Relaxed structures: Zr3TiN4

In Zr3TiN4, one Ti atom in 4 was replaced by Mo, Hf or W. All runs used one cell of 32 atoms, in which the atoms and the lattice relaxed.

Mo substituting for Ti in Zr3TiN4 (Pm-3m), 1 in 4, relaxed in PBE (Quantum ESPRESSO):
{"group": "Im-3m", "cell": {"a": 9.053}, "sites": [["Mo", "2a", 0, 0, 0], ["N", "8c", 0.25, 0.25, 0.25], ["N", "12d", 0, 0.25, 0.5], ["N", "12e", 0, 0, 0.2581], ["Ti", "6b", 0, 0, 0.5], ["Zr", "24h", 0, 0.2497, 0.2497]]}

Hf substituting for Ti in Zr3TiN4 (Pm-3m), 1 in 4, relaxed in PBE (Quantum ESPRESSO):
{"group": "Im-3m", "cell": {"a": 9.082}, "sites": [["Hf", "2a", 0, 0, 0], ["N", "8c", 0.25, 0.25, 0.25], ["N", "12d", 0, 0.25, 0.5], ["N", "12e", 0, 0, 0.2497], ["Ti", "6b", 0, 0, 0.5], ["Zr", "24h", 0, 0.2523, 0.2523]]}

W substituting for Ti in Zr3TiN4 (Pm-3m), 1 in 4, relaxed in PBE (Quantum ESPRESSO):
{"group": "Im-3m", "cell": {"a": 9.051}, "sites": [["N", "8c", 0.25, 0.25, 0.25], ["N", "12d", 0, 0.25, 0.5], ["N", "12e", 0, 0, 0.2548], ["Ti", "6b", 0, 0, 0.5], ["W", "2a", 0, 0, 0], ["Zr", "24h", 0, 0.2499, 0.2499]]}
